Computed properties of CaLiLuIn (F-43m)

This crystal was derived from CaMgScIn (F-43m) by replacing Mg by Li, then replacing Sc by Lu.

The geometry is from r2SCAN (our DFT code, 500 eV cutoff) under symmetry constraints. Values from the hybrid HSE06 (our DFT code), PBEsol (our DFT code) and the hybrid HSE12s+SOC (our DFT code) follow a separate relaxation.

Computing times, on virtual CPUs of a shared AMD EPYC server
Method | k-points | One run
r2SCAN (our DFT code) | 8×8×8 | 25 s on 1 CPU
r2SCAN (GPAW) | 8×8×8 | not given
PBEsol (our DFT code) | 8×8×8 | 14 s on 1 CPU
MS2 (GPAW) | 8×8×8 | not given
HSE06 (our DFT code) | 7×7×7 | 36 s on 4 CPUs
HSE12s+SOC (our DFT code) | 7×7×7 | 1.7 min on 12 CPUs
One run is the wall time to compute the 4-atom cell from scratch, at fixed geometry with those k-points, plus any analysis of its bands, orbitals and charges, which differs between methods.

HSE06 tends to make a metal's bands too wide and its moments too large, so a GGA is often nearer to measurement. HSE12s+SOC tends to make a metal's bands too wide and its moments too large, so a GGA is often nearer to measurement. HSE12s is a refit of the screened hybrid HSE06, with more exact exchange of half the range. The density of states is a broadened average over interpolated bands, and can be 20% or more from the value at the Fermi level itself.

Formation energy (eV/atom): r2SCAN gives −0.308, HSE06 gives −0.296, PBEsol gives −0.249
Volume per atom (Å³): r2SCAN gives 25.98, HSE06 gives 26.38, PBEsol gives 25.18, HSE12s+SOC gives 26.55
Bulk modulus (GPa): HSE06 gives 40, PBEsol gives 42, HSE12s+SOC gives 40
Density of states at E_F (states/eV per atom): r2SCAN gives 0.56, HSE06 gives 0.49, PBEsol gives 0.62, HSE12s+SOC gives 0.51
Shear modulus (GPa): HSE06 gives 30, PBEsol gives 28, HSE12s+SOC gives 30
Debye temperature from elasticity (K): HSE06 gives 263, PBEsol gives 253, HSE12s+SOC gives 263
Highest phonon at Γ (cm⁻¹): r2SCAN gives 273, HSE06 gives 267, PBEsol gives 274, HSE12s+SOC gives 267

It has no band gap in r2SCAN. It has none in HSE06 or HSE12s+SOC either. The machine-learned potential SevenNet-l3i5 disagrees on the highest TO phonon at Γ, giving 194 cm⁻¹.

At 0 K, r2SCAN finds no imaginary vibration at the zone centre, though the machine-learned potential SevenNet-l3i5 finds a vibration that is very soft or unstable.

The crystal is cubic (F-43m). Its primitive cell in POSCAR format:
CaLiLuIn
1.0
0 3.7316 3.7316
3.7316 0 3.7316
3.7316 3.7316 0
Li Ca Lu In
1 1 1 1
Direct
0.75 0.75 0.75
0 0 0
0.5 0.5 0.5
0.25 0.25 0.25